Relaxed structures: TiCrH

Films of TiCrH with (010) faces were cut to different thicknesses. Each has the bulk's composition, and bare surfaces. Indices refer to the conventional cell of the ordered crystal (Amm2). The in-plane lattice was held at the bulk's, and all atoms relaxed.

The (010) surface of TiCrH (Amm2), 4.8 Å film, relaxed in PBE (VASP) (doubtful):
9
Lattice="4.6607 0 0 0 4.0513 0 0 0 16.2114" pbc="T T F"
H 2.083 3.376 5.32
Ti 1.626 1.35 6.241
Cr 3.115 3.376 6.687
Ti 3.889 1.35 8.106
Cr 1.494 3.376 8.106
H 4.274 3.376 8.106
Cr 3.115 3.376 9.525
Ti 1.626 1.35 9.971
H 2.083 3.376 10.891

The (010) surface of TiCrH (Amm2), 6.4 Å film, relaxed in PBE (VASP) (doubtful):
12
Lattice="4.6607 0 0 0 4.0513 0 0 0 17.8171" pbc="T T F"
H 1.667 3.376 6.09
Ti 1.613 1.35 6.44
Cr 3.317 3.376 6.758
Cr 1.483 3.376 7.984
Ti 3.865 1.35 8.118
H 4.367 3.376 8.148
Ti 1.535 1.35 9.699
H 2.037 3.376 9.669
Cr 3.813 3.376 9.833
Cr 0.987 3.376 11.059
Ti 3.944 1.35 11.377
H 3.997 3.376 11.727

The (010) surface of TiCrH (Amm2), 8.0 Å film, relaxed in PBE (VASP) (doubtful):
15
Lattice="4.6607 0 0 0 4.0513 0 0 0 19.4228" pbc="T T F"
H 1.634 3.376 6.121
Ti 1.578 1.35 6.457
Cr 3.313 3.376 6.735
Cr 1.491 3.376 7.998
Ti 3.823 1.35 8.138
H 4.389 3.376 8.1
Ti 1.486 1.35 9.711
H 1.941 3.376 9.711
Cr 3.735 3.376 9.711
Ti 3.823 1.35 11.284
H 4.389 3.376 11.323
Cr 1.491 3.376 11.425
Cr 3.313 3.376 12.687
Ti 1.578 1.35 12.966
H 1.634 3.376 13.302
